Relaxed structures: Rh4Ni5

The outermost plane of Ni on both faces of a (100) film of Rh4Ni5 was replaced by Fe, Co or Pt. The film has 18 atoms in its cell. They relaxed, at the in-plane lattice that an earlier step gave it.

A (100) film of Rh4Ni5, about 8 Å thick ({110} on the underlying cubic axes), spin-polarized, relaxed in PBEsol:
18
Lattice="7.7252 0 0 0 3.5977 0 0 0 19.4286" pbc="T T F"
Rh 2.537 0 6.551
Rh 5.188 0 6.551
Ni 0 0 6.707
Ni 3.863 1.799 7.744
Ni 1.243 1.799 7.77
Ni 6.482 1.799 7.77
Rh 2.571 0 9.045
Rh 5.154 0 9.045
Ni 0 0 9.065
Rh 1.292 1.799 10.383
Ni 3.863 1.799 10.363
Rh 6.433 1.799 10.383
Ni 0 0 11.684
Ni 2.62 0 11.659
Ni 5.105 0 11.659
Ni 3.863 1.799 12.722
Rh 1.326 1.799 12.878
Rh 6.399 1.799 12.878

A (100) film of Rh4Ni5, about 8 Å thick ({110} on the underlying cubic axes), spin-polarized, relaxed in r2SCAN (doubtful):
18
Lattice="7.7252 0 0 0 3.5977 0 0 0 19.4286" pbc="T T F"
Rh 2.518 0 6.485
Rh 5.207 0 6.485
Ni 0 0 6.68
Ni 3.863 1.799 7.605
Ni 1.24 1.799 7.74
Ni 6.485 1.799 7.74
Rh 2.578 0 9.032
Rh 5.147 0 9.032
Ni 0 0 9.05
Rh 1.285 1.799 10.397
Ni 3.863 1.799 10.378
Rh 6.44 1.799 10.397
Ni 2.622 0 11.688
Ni 5.103 0 11.688
Ni 0 0 11.823
Ni 3.863 1.799 12.749
Rh 1.345 1.799 12.943
Rh 6.38 1.799 12.943

A (100) film of Rh4Ni5, about 8 Å thick ({110} on the underlying cubic axes), with Fe for the outermost Ni, spin-polarized, relaxed in PBEsol:
18
Lattice="7.7252 0 0 0 3.5977 0 0 0 19.3273" pbc="T T F"
Rh 2.523 0 6.486
Rh 5.202 0 6.486
Fe 0 0 6.65
Ni 1.24 1.799 7.714
Ni 3.863 1.799 7.68
Ni 6.485 1.799 7.714
Ni 0 0 9.011
Rh 2.58 0 8.995
Rh 5.145 0 8.995
Rh 1.282 1.799 10.332
Ni 3.863 1.799 10.316
Rh 6.443 1.799 10.332
Ni 0 0 11.647
Ni 2.623 0 11.614
Ni 5.102 0 11.614
Fe 3.863 1.799 12.677
Rh 1.34 1.799 12.841
Rh 6.385 1.799 12.841

A (100) film of Rh4Ni5, about 8 Å thick ({110} on the underlying cubic axes), with Fe for the outermost Ni, spin-polarized, relaxed in r2SCAN (doubtful):
18
Lattice="7.7252 0 0 0 3.5977 0 0 0 19.3273" pbc="T T F"
Rh 2.507 0 6.407
Rh 5.219 0 6.407
Fe 0 0 6.631
Ni 3.863 1.799 7.535
Ni 1.242 1.799 7.689
Ni 6.483 1.799 7.689
Ni 0 0 9.016
Rh 2.587 0 8.975
Rh 5.138 0 8.975
Ni 3.863 1.799 10.311
Rh 1.275 1.799 10.352
Rh 6.45 1.799 10.352
Ni 2.621 0 11.639
Ni 5.104 0 11.639
Ni 0 0 11.792
Fe 3.863 1.799 12.696
Rh 1.356 1.799 12.92
Rh 6.369 1.799 12.92

A (100) film of Rh4Ni5, about 8 Å thick ({110} on the underlying cubic axes), with Co for the outermost Ni, spin-polarized, relaxed in PBEsol:
18
Lattice="7.7252 0 0 0 3.5977 0 0 0 19.3273" pbc="T T F"
Rh 2.506 0 6.488
Rh 5.219 0 6.488
Co 0 0 6.684
Ni 1.236 1.799 7.711
Ni 3.863 1.799 7.67
Ni 6.489 1.799 7.711
Ni 0 0 9.023
Rh 2.575 0 8.993
Rh 5.15 0 8.993
Rh 1.287 1.799 10.334
Ni 3.863 1.799 10.304
Rh 6.438 1.799 10.334
Ni 2.626 0 11.616
Ni 5.099 0 11.616
Ni 0 0 11.658
Co 3.863 1.799 12.643
Rh 1.356 1.799 12.839
Rh 6.369 1.799 12.839

A (100) film of Rh4Ni5, about 8 Å thick ({110} on the underlying cubic axes), with Co for the outermost Ni, spin-polarized, relaxed in r2SCAN (doubtful):
18
Lattice="7.7252 0 0 0 3.5977 0 0 0 19.3273" pbc="T T F"
Rh 2.495 0 6.417
Rh 5.23 0 6.417
Co 0 0 6.684
Ni 3.863 1.799 7.54
Ni 1.247 1.799 7.678
Ni 6.478 1.799 7.678
Ni 0 0 9.032
Rh 2.582 0 8.977
Rh 5.143 0 8.977
Ni 3.863 1.799 10.295
Rh 1.28 1.799 10.35
Rh 6.445 1.799 10.35
Ni 2.615 0 11.649
Ni 5.11 0 11.649
Ni 0 0 11.788
Co 3.863 1.799 12.643
Rh 1.368 1.799 12.911
Rh 6.357 1.799 12.911

A (100) film of Rh4Ni5, about 8 Å thick ({110} on the underlying cubic axes), with Pt for the outermost Ni, spin-polarized, relaxed in PBEsol:
18
Lattice="7.7252 0 0 0 3.5977 0 0 0 19.3273" pbc="T T F"
Pt 0 0 6.5
Rh 2.595 0 6.478
Rh 5.13 0 6.478
Ni 1.276 1.799 7.729
Ni 3.863 1.799 7.706
Ni 6.449 1.799 7.729
Ni 0 0 9.028
Rh 2.573 0 8.993
Rh 5.152 0 8.993
Rh 1.29 1.799 10.334
Ni 3.863 1.799 10.299
Rh 6.436 1.799 10.334
Ni 0 0 11.621
Ni 2.586 0 11.598
Ni 5.139 0 11.598
Rh 1.268 1.799 12.85
Pt 3.863 1.799 12.827
Rh 6.457 1.799 12.85

A (100) film of Rh4Ni5, about 8 Å thick ({110} on the underlying cubic axes), with Pt for the outermost Ni, spin-polarized, relaxed in r2SCAN (doubtful):
18
Lattice="7.7252 0 0 0 3.5977 0 0 0 19.3273" pbc="T T F"
Pt 0 0 6.444
Rh 2.589 0 6.415
Rh 5.136 0 6.415
Ni 3.863 1.799 7.628
Ni 1.287 1.799 7.687
Ni 6.438 1.799 7.687
Ni 0 0 8.975
Rh 2.579 0 8.975
Rh 5.147 0 8.975
Rh 1.284 1.799 10.352
Ni 3.863 1.799 10.352
Rh 6.441 1.799 10.352
Ni 2.575 0 11.64
Ni 5.15 0 11.64
Ni 0 0 11.7
Rh 1.273 1.799 12.912
Pt 3.863 1.799 12.883
Rh 6.452 1.799 12.912
